Relaxed structures: TiMnFe2Ir2Al2

In TiMnFe2Ir2Al2, one Fe atom in 8 was replaced by Ni, Ga or Ru. All runs used one cell of 32 atoms, in which the atoms and the lattice relaxed.

TiMnFe2Ir2Al2 (P-4m2), spin-polarized, relaxed in PBEsol:
{"group": "P-4m2", "cell": {"a": 4.152, "c": 5.862}, "sites": [["Al", "1b", 0.5, 0.5, 0], ["Al", "1d", 0, 0, 0.5], ["Fe", "2g", 0, 0.5, 0.2572], ["Ir", "2g", 0, 0.5, 0.7459], ["Mn", "1c", 0.5, 0.5, 0.5], ["Ti", "1a", 0, 0, 0]]}

Ni substituting for Fe in TiMnFe2Ir2Al2 (P-4m2), 1 in 8, spin-polarized, relaxed in PBEsol:
32
Lattice="4.153 4.1588 5.8761 -4.153 4.1588 -5.8761 -4.153 4.1588 5.8761" pbc="T T T"
Fe -2.073 4.159 -1.507
Ir -4.153 6.238 -1.49
Al -6.228 6.238 0.003
Al -2.078 6.238 0.003
Ni 0 2.079 1.511
Ir -2.073 4.157 1.492
Fe -4.153 6.238 1.512
Fe 0 6.238 1.507
Ir -6.233 8.319 1.492
Ir -2.073 8.319 1.492
Al -4.153 4.16 2.937
Al 0 4.166 2.944
Mn -6.224 6.238 2.936
Mn -2.082 6.238 2.936
Al -4.153 8.317 2.937
Al 0 8.311 2.944
Mn -6.22 10.397 2.946
Mn -2.086 10.397 2.946
Fe -2.08 4.159 4.369
Fe 2.08 4.159 4.369
Ir -4.153 6.238 4.389
Ir 0 6.238 4.377
Fe -2.08 8.317 4.369
Ir -4.153 10.397 4.387
Ti 0 4.162 5.875
Al -2.071 6.238 5.874
Al 2.071 6.238 5.874
Ti -4.153 8.34 5.86
Ti 0 8.314 5.875
Ti -4.153 12.454 5.86
Fe 0 6.238 7.381
Ir -2.08 8.316 7.368

Ni substituting for Fe in TiMnFe2Ir2Al2 (P-4m2), 1 in 8, spin-polarized, relaxed in r2SCAN (doubtful):
32
Lattice="4.2087 4.2368 5.9808 -4.2087 4.2368 -5.9808 -4.2087 4.2368 5.9808" pbc="T T T"
Al -4.209 4.245 -2.983
Fe -2.102 4.237 -1.518
Ir -4.209 6.355 -1.51
Al -6.278 6.355 0.022
Al -2.139 6.355 0.022
Ti -4.209 8.478 0.008
Ni 0 2.118 1.533
Ir -2.083 4.222 1.504
Fe -4.209 6.355 1.501
Fe 0 6.355 1.527
Ir -6.334 8.488 1.504
Ir -2.083 8.488 1.504
Al -4.209 4.241 2.966
Al 0 4.229 2.998
Mn -6.274 6.355 2.969
Mn -2.143 6.355 2.969
Al -4.209 8.469 2.966
Mn -6.298 10.592 3.002
Mn -2.119 10.592 3.002
Fe -2.107 4.237 4.463
Fe 2.107 4.237 4.463
Ir -4.209 6.355 4.495
Ir 0 6.355 4.462
Fe -2.107 8.474 4.463
Ir -4.209 10.592 4.503
Al -2.092 6.355 5.988
Al 2.092 6.355 5.988
Ti -4.209 8.478 5.96
Ti 0 8.47 5.989
Fe 0 6.355 7.487
Ir -2.125 8.459 7.485
Ti 0 8.47 11.941

Ga substituting for Fe in TiMnFe2Ir2Al2 (P-4m2), 1 in 8, spin-polarized, relaxed in PBEsol:
32
Lattice="4.1577 4.1677 5.9175 -4.1577 4.1677 -5.9175 -4.1577 4.1677 5.9175" pbc="T T T"
Fe -2.078 4.173 -1.52
Ir -4.158 6.252 -1.507
Ti -4.158 4.181 0.012
Al -6.234 6.252 0.002
Al -2.082 6.252 0.002
Ti -4.158 8.322 0.012
Ir -2.068 4.16 1.496
Fe -4.158 6.252 1.521
Fe 0 6.252 1.501
Ir -6.248 8.343 1.496
Ir -2.068 8.343 1.496
Ga 0 2.084 1.591
Mn -6.233 6.252 2.949
Mn -2.083 6.252 2.949
Al 0 4.254 3.003
Al 0 8.249 3.003
Al -4.158 8.337 2.952
Mn -6.201 10.419 2.972
Mn -2.114 10.419 2.972
Fe -2.08 4.162 4.398
Fe 2.08 4.162 4.398
Ir -4.158 6.252 4.413
Ir 0 6.252 4.439
Fe -2.08 8.341 4.398
Ir -4.158 10.419 4.423
Al -2.045 6.252 5.876
Al 2.045 6.252 5.876
Ti -4.158 8.369 5.885
Ti -4.158 12.469 5.885
Fe 0 6.252 7.424
Ir -2.09 8.328 7.413
Al 0 8.334 8.87

Ga substituting for Fe in TiMnFe2Ir2Al2 (P-4m2), 1 in 8, spin-polarized, relaxed in r2SCAN (doubtful):
32
Lattice="4.189 4.2017 5.9896 -4.189 4.2017 -5.9896 -4.189 4.2017 5.9896" pbc="T T T"
Fe -2.1 4.205 -1.513
Ir -4.189 6.303 -1.525
Ti -4.189 4.211 0.014
Al -6.246 6.303 -0.02
Al -2.132 6.303 -0.02
Ti -4.189 8.394 0.014
Ir -2.053 4.193 1.49
Fe -4.189 6.303 1.515
Fe 0 6.303 1.519
Ir -6.325 8.412 1.49
Ir -2.053 8.412 1.49
Ga 0 2.101 1.603
Al -4.189 4.204 2.988
Mn -6.256 6.303 2.992
Mn -2.122 6.303 2.992
Al -4.189 8.401 2.988
Mn -6.24 10.504 3.017
Mn -2.138 10.504 3.017
Al 0 4.267 3.064
Al 0 8.338 3.064
Fe -2.089 4.199 4.476
Fe 2.089 4.199 4.476
Ir -4.189 6.303 4.495
Ir 0 6.303 4.488
Fe -2.089 8.406 4.476
Ir -4.189 10.504 4.517
Al -2.049 6.303 5.941
Al 2.049 6.303 5.941
Ti -4.189 8.413 5.929
Fe 0 6.303 7.508
Ir -2.136 8.395 7.479
Ti 0 8.393 11.918

Ru substituting for Fe in TiMnFe2Ir2Al2 (P-4m2), 1 in 8, spin-polarized, relaxed in PBEsol:
32
Lattice="4.1634 4.1629 5.8794 -4.1634 4.1629 -5.8794 -4.1634 4.1629 5.8794" pbc="T T T"
Fe -2.081 4.164 -1.513
Ir -4.163 6.244 -1.487
Ti -4.163 4.167 0.004
Al -6.235 6.244 0.006
Al -2.092 6.244 0.005
Ti -4.163 8.322 0.004
Ru 0 2.081 1.506
Ir -2.086 4.169 1.494
Fe -4.163 6.244 1.516
Fe 0 6.244 1.507
Ir -6.24 8.319 1.494
Ir -2.086 8.319 1.494
Al -4.163 4.168 2.935
Mn -6.244 6.244 2.939
Mn -2.082 6.244 2.939
Al -4.163 8.321 2.935
Al 0 4.189 2.953
Al 0 8.3 2.953
Mn -6.214 10.407 2.96
Mn -2.113 10.407 2.96
Fe -2.083 4.161 4.367
Fe 2.083 4.161 4.367
Ir -4.163 6.244 4.377
Ir 0 6.244 4.389
Fe -2.083 8.327 4.367
Ir -4.163 10.407 4.387
Al -2.064 6.244 5.863
Al 2.064 6.244 5.863
Ti -4.163 8.349 5.861
Ti -4.163 12.465 5.861
Fe 0 6.244 7.395
Ir -2.077 8.332 7.373
